Relaxed structures: NbW6Mo

In NbW6Mo, one W atom in 24 (site 2 of 3) was replaced by Cr or Hf. All runs used one cell of 32 atoms, in which the atoms and the lattice relaxed.

NbW6Mo (Cmmm), relaxed in r2SCAN+rVV10:
{"group": "Cmmm", "cell": {"a": 6.338, "b": 8.98, "c": 4.489}, "sites": [["Mo", "2b", 0, 0.5, 0], ["Nb", "2a", 0, 0, 0], ["W", "4e", 0.25, 0.25, 0], ["W", "4h", 0.2479, 0.5, 0.5], ["W", "4j", 0, 0.2498, 0.5]]}

Cr substituting for W (site 2 of 3) in NbW6Mo (Cmmm), 1 in 24, relaxed in r2SCAN:
{"group": "Fmm2", "cell": {"a": 8.977, "b": 17.96, "c": 12.677}, "sites": [["Cr", "4a", 0, 0, 0.1241], ["Mo", "8b", 0.25, 0.25, 0.2501], ["Mo", "8d", 0.248, 0, 0.0006], ["Nb", "8b", 0.25, 0.25, 0], ["Nb", "8d", 0.247, 0, 0.2486], ["W", "4a", 0, 0, 0.3759], ["W", "4a", 0, 0, 0.6241], ["W", "4a", 0, 0, 0.8769], ["W", "8c", 0, 0.1238, 0.0014], ["W", "8c", 0, 0.1238, 0.249], ["W", "8c", 0, 0.1245, 0.7502], ["W", "8c", 0, 0.125, 0.4999], ["W", "8c", 0, 0.2498, 0.1261], ["W", "8c", 0, 0.25, 0.874], ["W", "16e", 0.2492, 0.1246, 0.1248], ["W", "16e", 0.25, 0.1246, 0.8749]]}

Cr substituting for W (site 2 of 3) in NbW6Mo (Cmmm), 1 in 24, relaxed in PBEsol:
{"group": "Fmm2", "cell": {"a": 8.933, "b": 17.844, "c": 12.611}, "sites": [["Cr", "4a", 0, 0, 0.1243], ["Mo", "8b", 0.25, 0.25, 0.25], ["Mo", "8d", 0.2481, 0, 0.0006], ["Nb", "8b", 0.25, 0.25, 0], ["Nb", "8d", 0.2472, 0, 0.2487], ["W", "4a", 0, 0, 0.3757], ["W", "4a", 0, 0, 0.6242], ["W", "4a", 0, 0, 0.8768], ["W", "8c", 0, 0.1237, 0.0014], ["W", "8c", 0, 0.1239, 0.249], ["W", "8c", 0, 0.1246, 0.7502], ["W", "8c", 0, 0.1249, 0.4999], ["W", "8c", 0, 0.2498, 0.126], ["W", "8c", 0, 0.25, 0.8741], ["W", "16e", 0.2492, 0.1245, 0.1248], ["W", "16e", 0.25, 0.1246, 0.8749]]}

Cr substituting for W (site 2 of 3) in NbW6Mo (Cmmm), 1 in 24, relaxed in r2SCAN+rVV10:
{"group": "Fmm2", "cell": {"a": 8.956, "b": 17.915, "c": 12.645}, "sites": [["Cr", "4a", 0, 0, 0.1241], ["Mo", "8b", 0.25, 0.25, 0.2501], ["Mo", "8d", 0.248, 0, 0.0006], ["Nb", "8b", 0.25, 0.25, 0], ["Nb", "8d", 0.247, 0, 0.2486], ["W", "4a", 0, 0, 0.3759], ["W", "4a", 0, 0, 0.6241], ["W", "4a", 0, 0, 0.8769], ["W", "8c", 0, 0.1237, 0.0014], ["W", "8c", 0, 0.1238, 0.249], ["W", "8c", 0, 0.1245, 0.7502], ["W", "8c", 0, 0.125, 0.4999], ["W", "8c", 0, 0.2498, 0.1261], ["W", "8c", 0, 0.25, 0.874], ["W", "16e", 0.2493, 0.1246, 0.1248], ["W", "16e", 0.25, 0.1246, 0.8749]]}

Cr substituting for W (site 2 of 3) in NbW6Mo (Cmmm), 1 in 24, relaxed in HSE06:
{"group": "Fmm2", "cell": {"a": 8.949, "b": 17.91, "c": 12.652}, "sites": [["Cr", "4a", 0, 0, 0.1241], ["Mo", "8b", 0.25, 0.25, 0.2501], ["Mo", "8d", 0.2476, 0, 0.0008], ["Nb", "8b", 0.25, 0.25, 0.5], ["Nb", "8d", 0.2465, 0, 0.2484], ["W", "4a", 0, 0, 0.3763], ["W", "4a", 0, 0, 0.6241], ["W", "4a", 0, 0, 0.8769], ["W", "8c", 0, 0.1235, 0.2488], ["W", "8c", 0, 0.1237, 0.0016], ["W", "8c", 0, 0.1243, 0.7502], ["W", "8c", 0, 0.1251, 0.4999], ["W", "8c", 0, 0.2498, 0.1262], ["W", "8c", 0, 0.25, 0.8738], ["W", "16e", 0.2495, 0.1247, 0.1248], ["W", "16e", 0.25, 0.1246, 0.8749]]}

Hf substituting for W (site 2 of 3) in NbW6Mo (Cmmm), 1 in 24, relaxed in r2SCAN:
{"group": "Fmm2", "cell": {"a": 9.006, "b": 18.071, "c": 12.742}, "sites": [["Hf", "4a", 0, 0, 0.1236], ["Mo", "8b", 0.25, 0.25, 0.25], ["Mo", "8d", 0.246, 0, 0.4988], ["Nb", "8b", 0.25, 0.25, 0.5], ["Nb", "8d", 0.2463, 0, 0.7513], ["W", "4a", 0, 0, 0.3765], ["W", "4a", 0, 0, 0.6239], ["W", "4a", 0, 0, 0.876], ["W", "8c", 0, 0.1255, 0.7493], ["W", "8c", 0, 0.1259, 0.5005], ["W", "8c", 0, 0.1268, 0.2521], ["W", "8c", 0, 0.1271, 0.998], ["W", "8c", 0, 0.2495, 0.6261], ["W", "8c", 0, 0.25, 0.3738], ["W", "16e", 0.2498, 0.1252, 0.1251], ["W", "16e", 0.2499, 0.1255, 0.875]]}

Hf substituting for W (site 2 of 3) in NbW6Mo (Cmmm), 1 in 24, relaxed in PBEsol:
{"group": "Fmm2", "cell": {"a": 8.961, "b": 17.956, "c": 12.673}, "sites": [["Hf", "4a", 0, 0, 0.1237], ["Mo", "8b", 0.25, 0.25, 0.25], ["Mo", "8d", 0.2464, 0, 0.4989], ["Nb", "8b", 0.25, 0.25, 0], ["Nb", "8d", 0.2467, 0, 0.7512], ["W", "4a", 0, 0, 0.3765], ["W", "4a", 0, 0, 0.624], ["W", "4a", 0, 0, 0.8757], ["W", "8c", 0, 0.1255, 0.7494], ["W", "8c", 0, 0.1257, 0.5005], ["W", "8c", 0, 0.1267, 0.2519], ["W", "8c", 0, 0.1269, 0.9982], ["W", "8c", 0, 0.2496, 0.626], ["W", "8c", 0, 0.25, 0.8739], ["W", "16e", 0.2499, 0.1254, 0.875], ["W", "16e", 0.25, 0.1253, 0.1251]]}

Hf substituting for W (site 2 of 3) in NbW6Mo (Cmmm), 1 in 24, relaxed in r2SCAN+rVV10:
{"group": "Fmm2", "cell": {"a": 8.984, "b": 18.026, "c": 12.71}, "sites": [["Hf", "4a", 0, 0, 0.1236], ["Mo", "8b", 0.25, 0.25, 0.25], ["Mo", "8d", 0.2461, 0, 0.4988], ["Nb", "8b", 0.25, 0.25, 0.5], ["Nb", "8d", 0.2464, 0, 0.7513], ["W", "4a", 0, 0, 0.3764], ["W", "4a", 0, 0, 0.6239], ["W", "4a", 0, 0, 0.876], ["W", "8c", 0, 0.1255, 0.7493], ["W", "8c", 0, 0.1259, 0.5005], ["W", "8c", 0, 0.1268, 0.252], ["W", "8c", 0, 0.1271, 0.9981], ["W", "8c", 0, 0.2495, 0.6261], ["W", "8c", 0, 0.25, 0.3738], ["W", "16e", 0.2498, 0.1252, 0.125], ["W", "16e", 0.2499, 0.1255, 0.875]]}

Hf substituting for W (site 2 of 3) in NbW6Mo (Cmmm), 1 in 24, relaxed in HSE06:
{"group": "Fmm2", "cell": {"a": 8.985, "b": 18.018, "c": 12.72}, "sites": [["Hf", "4a", 0, 0, 0.1235], ["Mo", "8b", 0.25, 0.25, 0.2501], ["Mo", "8d", 0.2456, 0, 0.4987], ["Nb", "8b", 0.25, 0.25, 0.5], ["Nb", "8d", 0.246, 0, 0.7514], ["W", "4a", 0, 0, 0.3765], ["W", "4a", 0, 0, 0.6239], ["W", "4a", 0, 0, 0.8761], ["W", "8c", 0, 0.1254, 0.7493], ["W", "8c", 0, 0.1262, 0.5005], ["W", "8c", 0, 0.1268, 0.2523], ["W", "8c", 0, 0.1274, 0.9979], ["W", "8c", 0, 0.2494, 0.6262], ["W", "8c", 0, 0.25, 0.3737], ["W", "16e", 0.2497, 0.1252, 0.125], ["W", "16e", 0.25, 0.1255, 0.875]]}
